Relaxed structures: Ti4C2SbP

Films of Ti4C2SbP with (11-20) faces were cut to different thicknesses. Each has the bulk's composition, and bare surfaces. Indices refer to the conventional cell of the ordered crystal (P-6m2). The in-plane lattice was held at the bulk's, and all atoms relaxed.

The (11-20) surface of Ti4C2SbP (P-6m2), 4.8 Å film, relaxed in r2SCAN:
24
Lattice="12.33 0 0 0 5.5549 0 0 0 16.1684" pbc="T T F"
Sb 0 2.294 6.043
P 6.165 1.259 6.215
Ti 2.308 0.807 6.571
Ti 10.022 0.807 6.571
Ti 4.407 2.902 6.609
Ti 7.923 2.902 6.609
C 3.297 4.634 6.658
C 9.033 4.634 6.658
Sb 0 0.026 8.084
Ti 4.546 0.051 8.084
Ti 7.784 0.051 8.084
C 3.31 1.868 8.084
C 9.02 1.868 8.084
Ti 2.104 3.726 8.084
Ti 10.226 3.726 8.084
P 6.165 3.754 8.084
C 3.297 4.634 9.511
C 9.033 4.634 9.511
Ti 2.308 0.807 9.597
Ti 10.022 0.807 9.597
Ti 4.407 2.902 9.559
Ti 7.923 2.902 9.559
P 6.165 1.259 9.953
Sb 0 2.294 10.125

The (11-20) surface of Ti4C2SbP (P-6m2), 4.8 Å film, relaxed in PBEsol:
24
Lattice="12.2956 0 0 0 5.488 0 0 0 16.1684" pbc="T T F"
Sb 0 2.364 6.141
P 6.148 1.216 6.336
Ti 2.292 0.804 6.571
Ti 10.004 0.804 6.571
Ti 4.375 2.854 6.612
Ti 7.92 2.854 6.612
C 3.275 4.574 6.654
C 9.021 4.574 6.654
Sb 0 0.042 8.084
Ti 4.525 0.044 8.084
Ti 7.77 0.044 8.084
C 3.286 1.841 8.084
C 9.01 1.841 8.084
Ti 2.095 3.66 8.084
P 6.148 3.661 8.084
Ti 10.2 3.66 8.084
C 3.275 4.574 9.514
C 9.021 4.574 9.514
Ti 2.292 0.804 9.597
Ti 10.004 0.804 9.597
Ti 4.375 2.854 9.556
Ti 7.92 2.854 9.556
P 6.148 1.216 9.832
Sb 0 2.364 10.027

The (11-20) surface of Ti4C2SbP (P-6m2), 6.3 Å film, relaxed in r2SCAN:
32
Lattice="12.33 0 0 0 5.5549 0 0 0 17.7525" pbc="T T F"
Sb 0 2.338 6.034
P 6.165 1.196 6.235
Ti 2.302 0.787 6.556
Ti 10.028 0.787 6.556
C 3.294 4.615 6.649
C 9.036 4.615 6.649
Ti 4.455 2.894 6.65
Ti 7.875 2.894 6.65
Sb 0 5.54 7.89
Ti 4.507 0.069 8.043
Ti 7.823 0.069 8.043
C 3.293 1.874 8.05
C 9.037 1.874 8.05
Ti 2.156 3.702 8.06
Ti 10.174 3.702 8.06
P 6.165 3.778 8.064
Ti 2.156 0.925 9.692
Ti 10.174 0.925 9.692
P 6.165 1.001 9.689
Ti 4.507 2.846 9.71
Ti 7.823 2.846 9.71
C 3.293 4.652 9.702
C 9.037 4.652 9.702
Sb 0 2.763 9.862
Ti 4.455 0.116 11.102
Ti 7.875 0.116 11.102
C 3.294 1.838 11.104
C 9.036 1.838 11.104
Ti 2.302 3.565 11.196
Ti 10.028 3.565 11.196
P 6.165 3.973 11.517
Sb 0 5.115 11.718

The (11-20) surface of Ti4C2SbP (P-6m2), 6.3 Å film, relaxed in PBEsol:
32
Lattice="12.2956 0 0 0 5.488 0 0 0 17.7525" pbc="T T F"
Sb 0 2.42 6.155
P 6.148 1.162 6.359
Ti 2.279 0.793 6.58
Ti 10.017 0.793 6.58
Ti 4.424 2.849 6.662
Ti 7.871 2.849 6.662
C 3.272 4.559 6.656
C 9.024 4.559 6.656
Sb 0 5.473 7.913
Ti 4.478 0.053 8.056
Ti 7.817 0.053 8.056
C 3.279 1.843 8.066
C 9.017 1.843 8.066
Ti 2.145 3.645 8.069
Ti 10.151 3.645 8.069
P 6.148 3.707 8.073
Ti 2.145 0.901 9.684
Ti 10.151 0.901 9.684
P 6.148 0.963 9.679
Ti 4.478 2.797 9.696
Ti 7.817 2.797 9.696
C 3.279 4.587 9.687
C 9.017 4.587 9.687
Sb 0 2.729 9.839
Ti 4.424 0.105 11.091
Ti 7.871 0.105 11.091
C 3.272 1.815 11.097
C 9.024 1.815 11.097
Ti 2.279 3.537 11.172
Ti 10.017 3.537 11.172
P 6.148 3.906 11.394
Sb 0 5.164 11.598

The (11-20) surface of Ti4C2SbP (P-6m2), 7.9 Å film, relaxed in r2SCAN:
40
Lattice="12.33 0 0 0 5.5549 0 0 0 19.3367" pbc="T T F"
Sb 0 2.25 5.884
P 6.165 1.194 6.2
Ti 2.321 0.791 6.53
Ti 10.009 0.791 6.53
Ti 4.466 2.884 6.651
Ti 7.864 2.884 6.651
C 3.321 4.621 6.654
C 9.009 4.621 6.654
Sb 0 0.002 7.85
C 3.287 1.866 8.042
C 9.043 1.866 8.042
Ti 2.147 3.718 8.035
Ti 10.183 3.718 8.035
Ti 4.514 0.048 8.069
Ti 7.816 0.048 8.069
P 6.165 3.753 8.09
Ti 2.188 0.933 9.668
Ti 10.142 0.933 9.668
P 6.165 1.004 9.668
Sb 0 2.81 9.668
Ti 4.412 2.816 9.668
Ti 7.918 2.816 9.668
C 3.27 4.655 9.668
C 9.06 4.655 9.668
P 6.165 3.753 11.246
Ti 4.514 0.048 11.267
Ti 7.816 0.048 11.267
C 3.287 1.866 11.295
C 9.043 1.866 11.295
Ti 2.147 3.718 11.302
Ti 10.183 3.718 11.302
Sb 0 0.002 11.487
Ti 4.466 2.884 12.685
Ti 7.864 2.884 12.685
C 3.321 4.621 12.683
C 9.009 4.621 12.683
Ti 2.321 0.791 12.807
Ti 10.009 0.791 12.807
P 6.165 1.194 13.137
Sb 0 2.25 13.453

The (11-20) surface of Ti4C2SbP (P-6m2), 7.9 Å film, relaxed in PBEsol:
40
Lattice="12.2956 0 0 0 5.488 0 0 0 19.3367" pbc="T T F"
Sb 0 2.363 6.042
P 6.148 1.159 6.333
Ti 2.293 0.799 6.568
Ti 10.003 0.799 6.568
Ti 4.438 2.843 6.672
Ti 7.858 2.843 6.672
C 3.3 4.568 6.67
C 8.996 4.568 6.67
Sb 0 5.484 7.883
Ti 2.134 3.657 8.049
Ti 10.161 3.657 8.049
Ti 4.491 0.039 8.085
Ti 7.804 0.039 8.085
C 3.275 1.836 8.064
C 9.021 1.836 8.064
P 6.148 3.683 8.114
Ti 2.181 0.904 9.668
Ti 10.115 0.904 9.668
P 6.148 0.981 9.668
Sb 0 2.758 9.668
Ti 4.389 2.773 9.668
Ti 7.906 2.773 9.668
C 3.259 4.588 9.668
C 9.036 4.588 9.668
P 6.148 3.683 11.223
Ti 4.491 0.039 11.252
Ti 7.804 0.039 11.252
C 3.275 1.836 11.272
C 9.021 1.836 11.272
Ti 2.134 3.657 11.288
Ti 10.161 3.657 11.288
Sb 0 5.484 11.454
Ti 4.438 2.843 12.665
Ti 7.858 2.843 12.665
C 3.3 4.568 12.667
C 8.996 4.568 12.667
Ti 2.293 0.799 12.769
Ti 10.003 0.799 12.769
P 6.148 1.159 13.004
Sb 0 2.363 13.295
